Relaxed structures: InAuZrTe3

The outermost plane of In on both faces of a (010) film of InAuZrTe3 was replaced by Ag, Hg or Tl. The film has 12 atoms in its cell. They relaxed, at the in-plane lattice that an earlier step gave it.

A (010) film of InAuZrTe3, about 8 Å thick (on the ordered crystal's own axes), relaxed in PBEsol (VASP):
12
Lattice="10.6477 0 0 0 3.9932 0 0 0 19.8686" pbc="T T F"
In 2.662 1.997 6.675
Te 0.378 0 7.817
Te 4.946 0 7.817
Te 7.986 1.997 8.699
Au 2.662 0 9.282
Zr 0 1.997 9.934
Zr 5.324 1.997 9.934
Au 7.986 0 10.587
Te 2.662 1.997 11.169
Te 5.702 0 12.051
Te 10.27 0 12.051
In 7.986 1.997 13.194

A (010) film of InAuZrTe3, about 8 Å thick (on the ordered crystal's own axes), relaxed in r2SCAN (GPAW):
12
Lattice="10.6477 0 0 0 3.9932 0 0 0 19.8686" pbc="T T F"
In 2.662 1.997 6.549
Te 0.375 0 7.787
Te 4.949 0 7.787
Te 7.986 1.997 8.712
Au 2.662 0 9.241
Zr 0 1.997 9.934
Zr 5.324 1.997 9.934
Au 7.986 0 10.627
Te 2.662 1.997 11.157
Te 5.699 0 12.081
Te 10.273 0 12.081
In 7.986 1.997 13.32

A (010) film of InAuZrTe3, about 8 Å thick (on the ordered crystal's own axes), with Ag for the outermost In, relaxed in PBEsol (VASP):
12
Lattice="10.6477 0 0 0 3.9932 0 0 0 19.5184" pbc="T T F"
Te 0.528 0 7.648
Te 4.796 0 7.648
Ag 2.662 1.997 7.628
Te 7.986 1.997 8.211
Au 2.662 0 9.538
Zr 0 1.997 9.759
Zr 5.324 1.997 9.759
Au 7.986 0 9.98
Te 2.662 1.997 11.307
Te 5.852 0 11.87
Te 10.119 0 11.87
Ag 7.986 1.997 11.891

A (010) film of InAuZrTe3, about 8 Å thick (on the ordered crystal's own axes), with Ag for the outermost In, relaxed in r2SCAN (GPAW):
12
Lattice="10.6477 0 0 0 3.9932 0 0 0 19.5184" pbc="T T F"
Ag 2.662 1.997 7.429
Te 0.481 0 7.611
Te 4.843 0 7.611
Te 7.986 1.997 8.296
Au 2.662 0 9.417
Zr 0 1.997 9.759
Zr 5.324 1.997 9.759
Au 7.986 0 10.101
Te 2.662 1.997 11.222
Te 5.805 0 11.907
Te 10.167 0 11.907
Ag 7.986 1.997 12.089

A (010) film of InAuZrTe3, about 8 Å thick (on the ordered crystal's own axes), with Hg for the outermost In, relaxed in PBEsol (VASP):
12
Lattice="10.6477 0 0 0 3.9932 0 0 0 19.5184" pbc="T T F"
Hg 2.662 1.997 5.769
Te 0.55 0 7.699
Te 4.774 0 7.699
Te 7.986 1.997 8.337
Au 2.662 0 9.327
Zr 0 1.997 9.759
Zr 5.324 1.997 9.759
Au 7.986 0 10.191
Te 2.662 1.997 11.182
Te 5.874 0 11.82
Te 10.097 0 11.82
Hg 7.986 1.997 13.749

A (010) film of InAuZrTe3, about 8 Å thick (on the ordered crystal's own axes), with Hg for the outermost In, relaxed in r2SCAN (GPAW):
12
Lattice="10.6477 0 0 0 3.9932 0 0 0 19.5184" pbc="T T F"
Hg 2.662 1.997 5.19
Te 0.561 0 7.682
Te 4.763 0 7.682
Te 7.986 1.997 8.312
Au 2.662 0 9.326
Zr 0 1.997 9.759
Zr 5.324 1.997 9.759
Au 7.986 0 10.192
Te 2.662 1.997 11.206
Te 5.885 0 11.836
Te 10.087 0 11.836
Hg 7.986 1.997 14.329

A (010) film of InAuZrTe3, about 8 Å thick (on the ordered crystal's own axes), with Tl for the outermost In, relaxed in PBEsol (VASP):
12
Lattice="10.6477 0 0 0 3.9932 0 0 0 19.5184" pbc="T T F"
Tl 2.662 1.997 6.41
Te 0.359 0 7.649
Te 4.964 0 7.649
Te 7.986 1.997 8.537
Au 2.662 0 9.09
Zr 0 1.997 9.759
Zr 5.324 1.997 9.759
Au 7.986 0 10.428
Te 2.662 1.997 10.981
Te 5.683 0 11.87
Te 10.288 0 11.87
Tl 7.986 1.997 13.108

A (010) film of InAuZrTe3, about 8 Å thick (on the ordered crystal's own axes), with Tl for the outermost In, relaxed in r2SCAN (GPAW):
12
Lattice="10.6477 0 0 0 3.9932 0 0 0 19.5184" pbc="T T F"
Tl 2.662 1.997 6.278
Te 0.352 0 7.617
Te 4.971 0 7.617
Te 7.986 1.997 8.556
Au 2.662 0 9.041
Zr 0 1.997 9.759
Zr 5.324 1.997 9.759
Au 7.986 0 10.477
Te 2.662 1.997 10.963
Te 5.676 0 11.901
Te 10.295 0 11.901
Tl 7.986 1.997 13.24
